Relaxed structures: W5Mo4

In W5Mo4, every Mo atom was replaced by Nb or Ta. Each began in the structure of W5Mo4, and the atoms and the lattice relaxed within its symmetry.

W5Mo4 (C2/m), relaxed in r2SCAN+D3(BJ)-ATM:
{"group": "C2/m", "cell": {"a": 9.974, "b": 3.152, "c": 9.468, "beta": 108.47}, "sites": [["Mo", "4i", 0, 0, 0.6665], ["Mo", "4i", 0.1665, 0.5, 0.2224], ["W", "2a", 0, 0, 0], ["W", "4i", 0.1665, 0.5, 0.5557], ["W", "4i", 0.1668, 0.5, 0.8885]]}

W5Mo4 (C2/m), relaxed in HSE06:
{"group": "C2/m", "cell": {"a": 9.957, "b": 3.154, "c": 9.452, "beta": 108.46}, "sites": [["Mo", "4i", 0.0002, 0, 0.3334], ["Mo", "4i", 0.1663, 0.5, 0.2225], ["W", "2a", 0, 0, 0], ["W", "4i", 0.1663, 0.5, 0.5559], ["W", "4i", 0.1668, 0.5, 0.888]]}

W5Nb4 (C2/m), relaxed in r2SCAN:
{"group": "C2/m", "cell": {"a": 10.201, "b": 3.212, "c": 9.683, "beta": 108.59}, "sites": [["Nb", "4i", 0.0027, 0, 0.6659], ["Nb", "4i", 0.1673, 0.5, 0.2204], ["W", "2a", 0, 0, 0], ["W", "4i", 0.1671, 0.5, 0.8936], ["W", "4i", 0.1694, 0.5, 0.5542]]}

W5Nb4 (C2/m), relaxed in PBEsol:
{"group": "C2/m", "cell": {"a": 10.125, "b": 3.192, "c": 9.618, "beta": 108.45}, "sites": [["Nb", "4i", 0.0022, 0, 0.6661], ["Nb", "4i", 0.1671, 0.5, 0.2206], ["W", "2a", 0, 0, 0], ["W", "4i", 0.1672, 0.5, 0.8929], ["W", "4i", 0.1689, 0.5, 0.5545]]}

W5Nb4 (C2/m), relaxed in r2SCAN+D3(BJ)-ATM:
{"group": "C2/m", "cell": {"a": 10.176, "b": 3.204, "c": 9.659, "beta": 108.59}, "sites": [["Nb", "4i", 0.0026, 0, 0.6659], ["Nb", "4i", 0.1672, 0.5, 0.2205], ["W", "2a", 0, 0, 0], ["W", "4i", 0.1671, 0.5, 0.8934], ["W", "4i", 0.1693, 0.5, 0.5543]]}

W5Nb4 (C2/m), relaxed in HSE06:
{"group": "C2/m", "cell": {"a": 10.216, "b": 3.197, "c": 9.658, "beta": 109.05}, "sites": [["Nb", "4i", 0.0027, 0, 0.6656], ["Nb", "4i", 0.1677, 0.5, 0.2205], ["W", "2a", 0, 0, 0], ["W", "4i", 0.1668, 0.5, 0.8937], ["W", "4i", 0.1695, 0.5, 0.5542]]}

W5Ta4 (C2/m), relaxed in r2SCAN:
{"group": "C2/m", "cell": {"a": 10.23, "b": 3.211, "c": 9.69, "beta": 109.2}, "sites": [["Ta", "4i", 0.0037, 0, 0.6653], ["Ta", "4i", 0.1689, 0.5, 0.2204], ["W", "2a", 0, 0, 0], ["W", "4i", 0.1656, 0.5, 0.8938], ["W", "4i", 0.1699, 0.5, 0.5538]]}

W5Ta4 (C2/m), relaxed in PBEsol:
{"group": "C2/m", "cell": {"a": 10.164, "b": 3.194, "c": 9.63, "beta": 108.98}, "sites": [["Ta", "4i", 0.0033, 0, 0.6655], ["Ta", "4i", 0.1685, 0.5, 0.2204], ["W", "2a", 0, 0, 0], ["W", "4i", 0.1658, 0.5, 0.8933], ["W", "4i", 0.1695, 0.5, 0.554]]}

W5Ta4 (C2/m), relaxed in r2SCAN+D3(BJ)-ATM:
{"group": "C2/m", "cell": {"a": 10.209, "b": 3.204, "c": 9.669, "beta": 109.21}, "sites": [["Ta", "4i", 0.0037, 0, 0.6653], ["Ta", "4i", 0.1688, 0.5, 0.2204], ["W", "2a", 0, 0, 0], ["W", "4i", 0.1656, 0.5, 0.8937], ["W", "4i", 0.1699, 0.5, 0.5538]]}

W5Ta4 (C2/m), relaxed in HSE06:
{"group": "C2/m", "cell": {"a": 10.227, "b": 3.21, "c": 9.682, "beta": 109.34}, "sites": [["Ta", "4i", 0.0043, 0, 0.6649], ["Ta", "4i", 0.1691, 0.5, 0.2205], ["W", "2a", 0, 0, 0], ["W", "4i", 0.1654, 0.5, 0.8945], ["W", "4i", 0.1705, 0.5, 0.5536]]}

W5Ta4 (C2/m), held on the lattice of W5Mo4, relaxed in r2SCAN:
{"group": "C2/m", "cell": {"a": 9.995, "b": 3.159, "c": 9.486, "beta": 108.46}, "sites": [["Ta", "4i", 0.0032, 0, 0.6655], ["Ta", "4i", 0.1685, 0.5, 0.2205], ["W", "2a", 0, 0, 0], ["W", "4i", 0.1657, 0.5, 0.893], ["W", "4i", 0.1694, 0.5, 0.554]]}

W5Ta4 (C2/m), held on the lattice of W5Mo4, relaxed in PBEsol:
{"group": "C2/m", "cell": {"a": 9.94, "b": 3.143, "c": 9.429, "beta": 108.44}, "sites": [["Ta", "4i", 0.0028, 0, 0.6657], ["Ta", "4i", 0.1682, 0.5, 0.2206], ["W", "2a", 0, 0, 0], ["W", "4i", 0.1659, 0.5, 0.8926], ["W", "4i", 0.169, 0.5, 0.5543]]}

W5Ta4 (C2/m), held on the lattice of W5Mo4, relaxed in r2SCAN+D3(BJ)-ATM:
{"group": "C2/m", "cell": {"a": 9.974, "b": 3.152, "c": 9.469, "beta": 108.47}, "sites": [["Ta", "4i", 0.0031, 0, 0.6655], ["Ta", "4i", 0.1685, 0.5, 0.2205], ["W", "2a", 0, 0, 0], ["W", "4i", 0.1658, 0.5, 0.8929], ["W", "4i", 0.1693, 0.5, 0.5541]]}

W5Ta4 (C2/m), held on the lattice of W5Mo4, relaxed in HSE06:
{"group": "C2/m", "cell": {"a": 9.957, "b": 3.153, "c": 9.453, "beta": 108.46}, "sites": [["Ta", "4i", 0.0035, 0, 0.6653], ["Ta", "4i", 0.1689, 0.5, 0.2205], ["W", "2a", 0, 0, 0], ["W", "4i", 0.1654, 0.5, 0.8934], ["W", "4i", 0.1697, 0.5, 0.5538]]}
